Computed properties of Ba2AgMg (Amm2)

Ba2AgMg was derived from Sr2AgZn (Amm2) by replacing Zn by Mg, then replacing Sr by Ba.

How was it computed?
Our DFT code relaxed the cell in PBEsol, with our DFT code's soft PAW datasets, plane waves to 420 eV, Gaussian smearing of 0.1 eV. A copy was also relaxed with the hybrid HSE06 (our DFT code) and the machine-learned potential SevenNet-l3i5.

Computing times, on virtual CPUs of a shared AMD EPYC server
Method | k-points | One run
PBEsol (our DFT code) | 9×9×9 | 77 s on 1 CPU
r2SCAN (our DFT code) | 9×9×9 | 72 s on 1 CPU
MS-PBEl (VASP) | 9×9×9 | not given
HSE06 (our DFT code) | 7×7×7 | 48 s on 6 CPUs
SevenNet-l3i5 | n/a | under 1 s on 1 CPU
One run is the wall time to compute the 4-atom cell from scratch, at fixed geometry with those k-points, plus any analysis of its bands, orbitals and charges, which differs between methods.

HSE06 tends to make a metal's bands too wide and its moments too large, so a GGA is often nearer to measurement. The density of states is a broadened average over interpolated bands, and can be 20% or more from the value at the Fermi level itself.

What does the calculation predict?
Formation energy (eV/atom): PBEsol gives −0.121, HSE06 gives −0.137, SevenNet-l3i5 gives −0.184
Volume per atom (Å³): PBEsol gives 37.91, HSE06 gives 41.82, SevenNet-l3i5 gives 43.00
Bulk modulus (GPa): PBEsol gives 19, HSE06 gives 15, SevenNet-l3i5 gives 8
Density of states at E_F (states/eV per atom): PBEsol gives 0.78, HSE06 gives 0.69
Shear modulus (GPa): PBEsol gives 8, HSE06 gives 7, SevenNet-l3i5 gives 8
Debye temperature from elasticity (K): PBEsol gives 134, HSE06 gives 126, SevenNet-l3i5 gives 132

It has no band gap in PBEsol. It has none in HSE06 either.

What is known of its stability?
At 0 K, PBEsol finds no imaginary vibration at the zone centre.

Where are the atoms?
data_Ba2AgMg
_symmetry_space_group_name_H-M 'Amm2'
_symmetry_Int_Tables_number 38
_cell_length_a 4.894
_cell_length_b 4.896
_cell_length_c 12.658
_cell_angle_alpha 90
_cell_angle_beta 90
_cell_angle_gamma 90
loop_
_atom_site_label
_atom_site_fract_x
_atom_site_fract_y
_atom_site_fract_z
Mg1 0.5 0 0.4154
Ba1 0 0 0.0007
Ba2 0.5 0 0.7137
Ag1 0 0 0.2999